Relaxed structures: Sc2SiTe

In Sc2SiTe, a fraction x of the Te atoms was replaced by Se. Every composition used one cell of 16 atoms with 4 of these sites, and the atoms and the lattice relaxed.

Sc2SiTe (R-3m), relaxed in PBEsol:
{"group": "R-3m", "cell": {"a": 3.93, "c": 19.869}, "sites": [["Sc", "6c", 0, 0, 0.2605], ["Si", "3a", 0, 0, 0], ["Te", "3b", 0, 0, 0.5]]}

Sc8Si4Te3Se (R-3m), relaxed in PBEsol:
{"group": "R-3m", "cell": {"a": 7.803, "c": 19.653}, "sites": [["Sc", "6c", 0, 0, 0.2398], ["Sc", "18h", 0.0077, 0.5039, 0.7583], ["Se", "3a", 0, 0, 0], ["Si", "3b", 0, 0, 0.5], ["Si", "9d", 0, 0.5, 0.5], ["Te", "9e", 0, 0.5, 0]]}

Sc4Si2TeSe (P2/m), relaxed in r2SCAN:
{"group": "P2/m", "cell": {"a": 6.809, "b": 3.924, "c": 6.947, "beta": 108.99}, "sites": [["Sc", "2m", 0.266, 0, 0.7767], ["Sc", "2n", 0.2499, 0.5, 0.2285], ["Se", "1g", 0.5, 0, 0.5], ["Si", "1a", 0, 0, 0], ["Si", "1e", 0.5, 0.5, 0], ["Te", "1f", 0, 0.5, 0.5]]}

Sc4Si2TeSe (P2/m), relaxed in PBEsol:
{"group": "P2/m", "cell": {"a": 6.71, "b": 3.859, "c": 6.858, "beta": 108.91}, "sites": [["Sc", "2m", 0.2658, 0, 0.774], ["Sc", "2n", 0.252, 0.5, 0.2321], ["Se", "1g", 0.5, 0, 0.5], ["Si", "1a", 0, 0, 0], ["Si", "1e", 0.5, 0.5, 0], ["Te", "1f", 0, 0.5, 0.5]]}

Sc8Si4TeSe3 (R-3m), relaxed in PBEsol:
{"group": "R-3m", "cell": {"a": 7.655, "c": 19.294}, "sites": [["Sc", "6c", 0, 0, 0.2537], ["Sc", "18h", 0.008, 0.504, 0.7443], ["Se", "9d", 0, 0.5, 0.5], ["Si", "3a", 0, 0, 0], ["Si", "9e", 0, 0.5, 0], ["Te", "3b", 0, 0, 0.5]]}

Sc2SiSe (R-3m), relaxed in r2SCAN:
{"group": "R-3m", "cell": {"a": 3.848, "c": 19.323}, "sites": [["Sc", "6c", 0, 0, 0.2547], ["Se", "3b", 0, 0, 0.5], ["Si", "3a", 0, 0, 0]]}
